Relaxed structures: Ga3AlP2As2

In Ga3AlP2As2, every P atom was replaced by N or Sb. Each began in the structure of Ga3AlP2As2, and the atoms and the lattice relaxed within its symmetry.

Ga3AlN2As2 (Cm), relaxed in PBE (VASP):
{"group": "Cm", "cell": {"a": 12.353, "b": 3.578, "c": 6.279, "beta": 99.76}, "sites": [["Al", "2a", 0.2252, 0.5, 0.2439], ["As", "2a", 0.4291, 0.5, 0.3093], ["As", "2a", 0.4374, 0, 0.8113], ["Ga", "2a", 0.0245, 0.5, 0.5039], ["Ga", "2a", 0.0265, 0, 0.0156], ["Ga", "2a", 0.232, 0, 0.7344], ["N", "2a", 0.187, 0.5, 0.5486], ["N", "2a", 0.1884, 0, 0.0829]]}
